Crystal record: BeZn5S4Te2 (P3m1)

BeZn5S4Te2 was modelled from MgCd5S4Te2 (P3m1; itself made from CdS by substitution) by replacing Mg by Be, then replacing Cd by Zn.

VASP relaxed the cell in r2SCAN, with PBE PAW potentials (Be, S, Zn, Te), a 450 eV cutoff, Gaussian smearing of 0.02 eV. That geometry also served for the hybrid HSE06 (VASP). A copy was also relaxed with PBEsol (GPAW).

Computing times, on virtual CPUs of a shared Intel Xeon server
Method | k-points | One run
r2SCAN (VASP) | 8×8×2 | not given
r2SCAN (GPAW) | 8×8×2 | 14 min on 8 CPUs
PBEsol (GPAW) | 8×8×2 | 4.6 min on 2 CPUs
rSCAN (VASP) | 8×8×2 | not given
TASK (GPAW) | 8×8×2 | 6.9 min on 2 CPUs
HSE06 (VASP) | 5×5×1 | not given
HSEsol (VASP) | 5×5×1 | not given
One run is the wall time to compute the 12-atom cell from scratch, at fixed geometry with those k-points, plus any analysis of its bands, orbitals and charges, which differs between methods.

Spin-orbit coupling is left out of the properties listed below, though the crystal holds Te. The formation energy's elemental references include the S8 molecule.

Trigonal, P3m1 (No. 156), with a = 3.924 Å, c = 19.314 Å
Be 1b (1/3, 2/3, 0.1907)
S 1b (1/3, 2/3, 0.2997), 1b (1/3, 2/3, 0.6179), 1a (0, 0, 0.4590), 1a (0, 0, 0.7766)
Zn 1a (0, 0, 0.0100), 1b (1/3, 2/3, 0.4970), 1a (0, 0, 0.3380), 1b (1/3, 2/3, 0.8143), 1a (0, 0, 0.6555)
Te 1a (0, 0, 0.1447), 1b (1/3, 2/3, 0.9507)

Property | Method and value
Band gap (eV) | r2SCAN gives 0.81, HSE06 gives 1.29, PBEsol gives 0.31
Formation energy (eV/atom) | r2SCAN gives −0.790, PBEsol gives −0.647
Volume per atom (Å³) | r2SCAN gives 21.47, PBEsol gives 21.02
Harmonic-mean electron mass (m_e) | r2SCAN gives 0.192, PBEsol gives 0.152

In r2SCAN the gap is direct; the valence edge is mainly Te p; the conduction edge is mainly Zn s and S s. TASK in the program GPAW disagrees on the band gap, giving 1.67 eV.

At 0 K, the machine-learned potential PET-MAD-S 1.6 finds no imaginary vibration in a supercell of 48 atoms.